Relaxed structures: YSc2InN4

Biaxial strain was applied to YSc2InN4 in the (001) plane. Positive strain is tensile. Indices refer to the conventional cell of the ordered crystal (Pmm2). The atoms and the rest of the lattice relaxed, so that the only stress is the imposed one.

YSc2InN4 (Pmm2), relaxed in PBE (GPAW):
{"group": "Pmm2", "cell": {"a": 3.297, "b": 4.666, "c": 6.581}, "sites": [["In", "1d", 0.5, 0.5, 0.7554], ["N", "1b", 0, 0.5, 0.0105], ["N", "1b", 0, 0.5, 0.4822], ["N", "1c", 0.5, 0, 0.2373], ["N", "1c", 0.5, 0, 0.7645], ["Sc", "1a", 0, 0, 0.0052], ["Sc", "1d", 0.5, 0.5, 0.242], ["Y", "1a", 0, 0, 0.5028]]}

YSc2InN4 (Pmm2), +0.8% biaxial strain in the (001) plane, relaxed in PBE (GPAW):
{"group": "Pmm2", "cell": {"a": 3.323, "b": 4.703, "c": 6.554}, "sites": [["In", "1d", 0.5, 0.5, 0.7549], ["N", "1b", 0, 0.5, 0.0105], ["N", "1b", 0, 0.5, 0.4828], ["N", "1c", 0.5, 0, 0.2375], ["N", "1c", 0.5, 0, 0.7644], ["Sc", "1a", 0, 0, 0.0051], ["Sc", "1d", 0.5, 0.5, 0.2421], ["Y", "1a", 0, 0, 0.5028]]}

YSc2InN4 (Pmm2), +1.6% biaxial strain in the (001) plane, relaxed in PBE (GPAW):
{"group": "Pmm2", "cell": {"a": 3.349, "b": 4.741, "c": 6.528}, "sites": [["In", "1d", 0.5, 0.5, 0.7545], ["N", "1b", 0, 0.5, 0.0105], ["N", "1b", 0, 0.5, 0.4832], ["N", "1c", 0.5, 0, 0.2377], ["N", "1c", 0.5, 0, 0.7642], ["Sc", "1a", 0, 0, 0.005], ["Sc", "1d", 0.5, 0.5, 0.2422], ["Y", "1a", 0, 0, 0.5028]]}

YSc2InN4 (Pmm2), +2.4% biaxial strain in the (001) plane, relaxed in PBE (GPAW):
{"group": "Pmm2", "cell": {"a": 3.376, "b": 4.778, "c": 6.504}, "sites": [["In", "1d", 0.5, 0.5, 0.7542], ["N", "1b", 0, 0.5, 0.0105], ["N", "1b", 0, 0.5, 0.4836], ["N", "1c", 0.5, 0, 0.2378], ["N", "1c", 0.5, 0, 0.764], ["Sc", "1a", 0, 0, 0.0049], ["Sc", "1d", 0.5, 0.5, 0.2423], ["Y", "1a", 0, 0, 0.5028]]}

YSc2InN4 (Pmm2), +2.4% biaxial strain in the (001) plane, other dimensions held, relaxed in PBE (GPAW):
{"group": "Pmm2", "cell": {"a": 3.376, "b": 4.778, "c": 6.581}, "sites": [["In", "1d", 0.5, 0.5, 0.7549], ["N", "1b", 0, 0.5, 0.0109], ["N", "1b", 0, 0.5, 0.4829], ["N", "1c", 0.5, 0, 0.2375], ["N", "1c", 0.5, 0, 0.7638], ["Sc", "1a", 0, 0, 0.0052], ["Sc", "1d", 0.5, 0.5, 0.2422], ["Y", "1a", 0, 0, 0.5027]]}
